Computed properties of IrCu (Pm-3m)

This crystal was modelled from IrCu (C2/m; itself made from AlCu by substitution) by relaxing it anew from the CsCl type structure.

The geometry is from PBEsol (420 eV cutoff) under symmetry constraints. Values from the machine-learned potential SevenNet-l3i5 follow a separate relaxation.

Computing times, on virtual CPUs of a shared Intel Xeon (Granite Rapids) server
Method | k-points | One run
PBEsol | 14×14×14 | 12 s on 1 CPU
SevenNet-l3i5 | n/a | under 1 s on 1 CPU
One run is the wall time to compute the 2-atom cell from scratch, at fixed geometry with those k-points, plus any analysis of its bands, orbitals and charges, which differs between methods.

A machine-learned potential finds that this structure, once disturbed, distorts and gains at least 49 meV per atom. The density of states is a broadened average over interpolated bands, and can be 20% or more from the value at the Fermi level itself. The Fermi velocity is from interpolated bands, which at times puts it 10 to 20% too low.

The crystal is cubic (Pm-3m). Its primitive cell in extended XYZ format, in Å:
2
Lattice="2.9378 0 0 0 2.9378 0 0 0 2.9378" pbc="T T T"
Cu 0 0 0
Ir 1.469 1.469 1.469

Property | PBEsol | SevenNet-l3i5
Formation energy (eV/atom) | 0.320 | 0.291
Volume per atom (Å³) | 12.68 | 13.17
Bulk modulus (GPa) | n/a | 222
Density of states at E_F (states/eV per atom) | 1.75 | n/a
Mean Fermi velocity (10⁵ m/s) | 3.1 | n/a

It has no band gap in PBEsol, and the states at the Fermi level are mainly Ir d and Cu d.

At 0 K, SevenNet-l3i5 finds no imaginary vibration in a supercell of 16 atoms. In PBEsol another structure, of space group R-3m, lies 208 meV/atom lower.